Crystal record: HgCd5S4Te2 (R3)

This crystal was built from HgZn5S4Te2 (R3; itself made from ZnS by substitution) by replacing Zn by Cd.

The geometry is from HSE06 (our DFT code, 420 eV cutoff) under symmetry constraints. Values from r2SCAN (our DFT code) and the machine-learned potential PET-MAD-S 1.6+D3(BJ) follow a separate relaxation.

Computing times, on virtual CPUs of a shared AMD EPYC server
Method | k-points | One run
HSE06 (our DFT code) | 3×3×3 | 85 s on 2 CPUs
r2SCAN (our DFT code) | 5×5×5 | 2.6 min on 1 CPU
TASK (GPAW) | 5×5×5 | not given
v2-sregTM (VASP) | 5×5×5 | not given
HISS (our DFT code) | 3×3×3 | 86 s on 2 CPUs
PET-MAD-S 1.6+D3(BJ) | n/a | under 1 s on 1 CPU
One run is the wall time to compute the 12-atom cell from scratch, at fixed geometry with those k-points, plus any analysis of its bands, orbitals and charges, which differs between methods. Semilocal runs correct the energies, forces and stresses of HSE06 (our DFT code) and HISS (our DFT code) for a coarse k-mesh, and a single run's time leaves them out.

Spin-orbit coupling is left out of the properties listed below, though the crystal holds Hg and Te. The formation energy's elemental references include the S8 molecule.

Property | HSE06 | r2SCAN | PET-MAD-S 1.6+D3(BJ)
Band gap (eV) | 1.06 | 0.59 | n/a
Formation energy (eV/atom) | −0.598 | −0.605 | −0.619
Volume per atom (Å³) | 28.59 | 28.52 | 28.01
Bulk modulus (GPa) | n/a | n/a | 51
Harmonic-mean electron mass (m_e) | n/a | 0.100 | n/a
Harmonic-mean hole mass (m_e) | n/a | 0.27 | n/a

In HSE06 the gap is direct. LDA in the program Quantum ESPRESSO disagrees on the band gap, giving 0.00 eV. Local-orbital PBEsol in the program GPAW disagrees on the band gap, giving 0.14 eV.

At 0 K, HSE06 finds no imaginary vibration at the zone centre.

data_HgCd5S4Te2
_symmetry_space_group_name_H-M 'R3'
_symmetry_Int_Tables_number 146
_cell_length_a 7.49
_cell_length_b 7.49
_cell_length_c 21.181
_cell_angle_alpha 90
_cell_angle_beta 90
_cell_angle_gamma 120
loop_
_atom_site_label
_atom_site_fract_x
_atom_site_fract_y
_atom_site_fract_z
S1 0.3348 0.3284 0.2075
S2 0 0 0.0431
Cd1 0.3542 0.3252 0.3279
Cd2 0 0 0.8365
Cd3 0 0 0.5129
Te1 0 0 0.7044
Te2 0 0 0.3794
Hg1 0 0 0.1677

Hg has 4 S at 2.62 to 2.64 Å.